Relaxed structures: YPb2SbO6

In YPb2SbO6, one Y atom in 4 was replaced by Sc, Zr or Ba. All runs used one cell of 40 atoms, in which the atoms and the lattice relaxed.

YPb2SbO6 (C2/m), relaxed in r2SCAN:
{"group": "C2/m", "cell": {"a": 10.035, "b": 5.854, "c": 5.953, "beta": 124.88}, "sites": [["O", "4i", 0.233, 0.5, 0.8058], ["O", "8j", 0.0478, 0.2604, 0.316], ["Pb", "4i", 0.2453, 0, 0.7224], ["Sb", "2d", 0, 0.5, 0.5], ["Y", "2a", 0, 0, 0]]}

YPb2SbO6 (C2/m), relaxed in PBEsol:
{"group": "C2/m", "cell": {"a": 10.012, "b": 5.838, "c": 5.929, "beta": 124.91}, "sites": [["O", "4i", 0.2343, 0.5, 0.8102], ["O", "8j", 0.0485, 0.2595, 0.3152], ["Pb", "4i", 0.2457, 0, 0.7242], ["Sb", "2d", 0, 0.5, 0.5], ["Y", "2a", 0, 0, 0]]}

Sc substituting for Y in YPb2SbO6 (C2/m), 1 in 4, relaxed in r2SCAN:
{"group": "C2/m", "cell": {"a": 11.81, "b": 11.657, "c": 10.01, "beta": 125.09}, "sites": [["O", "4i", 0.0937, 0, 0.2539], ["O", "4i", 0.0989, 0.5, 0.269], ["O", "8j", 0.0987, 0.2528, 0.767], ["O", "8j", 0.1476, 0.1284, 0.0391], ["O", "8j", 0.1523, 0.1202, 0.5358], ["O", "8j", 0.1594, 0.3706, 0.0469], ["O", "8j", 0.1601, 0.3814, 0.5536], ["Pb", "4i", 0.1342, 0, 0.7534], ["Pb", "4i", 0.1431, 0.5, 0.7598], ["Pb", "8j", 0.1334, 0.2428, 0.2501], ["Sb", "4e", 0.25, 0.25, 0], ["Sb", "4i", 0.2486, 0, 0.4969], ["Sc", "2a", 0, 0, 0], ["Y", "2b", 0, 0.5, 0], ["Y", "4h", 0, 0.2508, 0.5]]}

Sc substituting for Y in YPb2SbO6 (C2/m), 1 in 4, relaxed in PBEsol:
{"group": "C2/m", "cell": {"a": 11.772, "b": 11.623, "c": 9.984, "beta": 125.11}, "sites": [["O", "4i", 0.0921, 0, 0.2532], ["O", "4i", 0.0961, 0.5, 0.2674], ["O", "8j", 0.0966, 0.2533, 0.7657], ["O", "8j", 0.1472, 0.1278, 0.0394], ["O", "8j", 0.1526, 0.1207, 0.5377], ["O", "8j", 0.1593, 0.371, 0.0485], ["O", "8j", 0.1596, 0.3808, 0.5542], ["Pb", "4i", 0.1329, 0, 0.7527], ["Pb", "4i", 0.1426, 0.5, 0.7598], ["Pb", "8j", 0.133, 0.2434, 0.2497], ["Sb", "4e", 0.25, 0.25, 0], ["Sb", "4i", 0.249, 0, 0.4971], ["Sc", "2a", 0, 0, 0], ["Y", "2b", 0, 0.5, 0], ["Y", "4h", 0, 0.2508, 0.5]]}

Sc substituting for Y in YPb2SbO6 (C2/m), 1 in 4, relaxed in HSE06:
{"group": "C2/m", "cell": {"a": 11.795, "b": 11.639, "c": 9.986, "beta": 125.01}, "sites": [["O", "4i", 0.0948, 0, 0.2541], ["O", "4i", 0.1002, 0.5, 0.2694], ["O", "8j", 0.0997, 0.2527, 0.7673], ["O", "8j", 0.1476, 0.1287, 0.0393], ["O", "8j", 0.152, 0.1202, 0.5351], ["O", "8j", 0.1595, 0.3708, 0.0466], ["O", "8j", 0.1603, 0.3815, 0.5539], ["Pb", "4i", 0.1362, 0, 0.7538], ["Pb", "4i", 0.1443, 0.5, 0.7604], ["Pb", "8j", 0.1342, 0.2417, 0.2505], ["Sb", "4e", 0.25, 0.25, 0], ["Sb", "4i", 0.2485, 0, 0.4969], ["Sc", "2a", 0, 0, 0], ["Y", "2b", 0, 0.5, 0], ["Y", "4h", 0, 0.2507, 0.5]]}

Zr substituting for Y in YPb2SbO6 (C2/m), 1 in 4, relaxed in r2SCAN:
{"group": "C2/m", "cell": {"a": 11.888, "b": 11.674, "c": 10.029, "beta": 125.28}, "sites": [["O", "4i", 0.0949, 0, 0.252], ["O", "4i", 0.0987, 0.5, 0.2683], ["O", "8j", 0.0993, 0.2581, 0.767], ["O", "8j", 0.1443, 0.127, 0.0341], ["O", "8j", 0.1538, 0.1198, 0.5372], ["O", "8j", 0.1597, 0.3806, 0.551], ["O", "8j", 0.1617, 0.3705, 0.0515], ["Pb", "4i", 0.134, 0.5, 0.7529], ["Pb", "4i", 0.1366, 0, 0.7539], ["Pb", "8j", 0.1346, 0.2506, 0.2551], ["Sb", "4e", 0.25, 0.25, 0], ["Sb", "4i", 0.2485, 0, 0.4956], ["Y", "2b", 0, 0.5, 0], ["Y", "4h", 0, 0.2504, 0.5], ["Zr", "2a", 0, 0, 0]]}

Zr substituting for Y in YPb2SbO6 (C2/m), 1 in 4, relaxed in PBEsol:
{"group": "C2/m", "cell": {"a": 11.844, "b": 11.645, "c": 10.007, "beta": 125.26}, "sites": [["O", "4i", 0.0925, 0, 0.2511], ["O", "4i", 0.0963, 0.5, 0.2668], ["O", "8j", 0.0969, 0.2575, 0.7656], ["O", "8j", 0.1446, 0.1264, 0.0358], ["O", "8j", 0.1535, 0.1204, 0.5386], ["O", "8j", 0.1591, 0.3802, 0.5522], ["O", "8j", 0.1609, 0.3708, 0.0522], ["Pb", "4i", 0.1349, 0.5, 0.7538], ["Pb", "4i", 0.1355, 0, 0.7522], ["Pb", "8j", 0.1342, 0.2507, 0.2545], ["Sb", "4e", 0.25, 0.25, 0], ["Sb", "4i", 0.2487, 0, 0.4959], ["Y", "2b", 0, 0.5, 0], ["Y", "4h", 0, 0.2506, 0.5], ["Zr", "2a", 0, 0, 0]]}

Ba substituting for Y in YPb2SbO6 (C2/m), 1 in 4, relaxed in r2SCAN:
{"group": "C2/m", "cell": {"a": 12.077, "b": 11.735, "c": 10.053, "beta": 123.84}, "sites": [["Ba", "2a", 0, 0, 0], ["O", "4i", 0.0931, 0.5, 0.2615], ["O", "4i", 0.1069, 0, 0.2956], ["O", "8j", 0.089, 0.2277, 0.7715], ["O", "8j", 0.1525, 0.3767, 0.5353], ["O", "8j", 0.1528, 0.3665, 0.0446], ["O", "8j", 0.1663, 0.1186, 0.5689], ["O", "8j", 0.1933, 0.1335, 0.0887], ["Pb", "4i", 0.1324, 0.5, 0.7439], ["Pb", "4i", 0.1423, 0, 0.7612], ["Pb", "8j", 0.146, 0.2494, 0.2592], ["Sb", "4e", 0.25, 0.25, 0], ["Sb", "4i", 0.2429, 0.5, 0.4863], ["Y", "2b", 0, 0.5, 0], ["Y", "4h", 0, 0.2453, 0.5]]}

Ba substituting for Y in YPb2SbO6 (C2/m), 1 in 4, relaxed in PBEsol:
{"group": "C2/m", "cell": {"a": 11.998, "b": 11.72, "c": 10.031, "beta": 123.9}, "sites": [["Ba", "2a", 0, 0, 0], ["O", "4i", 0.0911, 0.5, 0.2606], ["O", "4i", 0.1037, 0, 0.2933], ["O", "8j", 0.0869, 0.2277, 0.7697], ["O", "8j", 0.1518, 0.3668, 0.0447], ["O", "8j", 0.1519, 0.3764, 0.5355], ["O", "8j", 0.1651, 0.1189, 0.5689], ["O", "8j", 0.1922, 0.133, 0.0887], ["Pb", "4i", 0.1306, 0.5, 0.7421], ["Pb", "4i", 0.1412, 0, 0.7611], ["Pb", "8j", 0.1445, 0.2501, 0.2587], ["Sb", "4e", 0.25, 0.25, 0], ["Sb", "4i", 0.2437, 0.5, 0.487], ["Y", "2b", 0, 0.5, 0], ["Y", "4h", 0, 0.2454, 0.5]]}

Ba substituting for Y in YPb2SbO6 (C2/m), 1 in 4, relaxed in HSE06:
{"group": "C2/m", "cell": {"a": 12.095, "b": 11.69, "c": 10.02, "beta": 123.73}, "sites": [["Ba", "2a", 0, 0, 0], ["O", "4i", 0.0939, 0.5, 0.2618], ["O", "4i", 0.1096, 0, 0.2961], ["O", "8j", 0.0906, 0.2277, 0.7722], ["O", "8j", 0.1522, 0.3766, 0.5358], ["O", "8j", 0.154, 0.3672, 0.0456], ["O", "8j", 0.1672, 0.1186, 0.5694], ["O", "8j", 0.1928, 0.1335, 0.0883], ["Pb", "4i", 0.1345, 0.5, 0.7453], ["Pb", "4i", 0.1464, 0, 0.763], ["Pb", "8j", 0.1484, 0.2482, 0.2607], ["Sb", "4e", 0.25, 0.25, 0], ["Sb", "4i", 0.242, 0.5, 0.4861], ["Y", "2b", 0, 0.5, 0], ["Y", "4h", 0, 0.2446, 0.5]]}
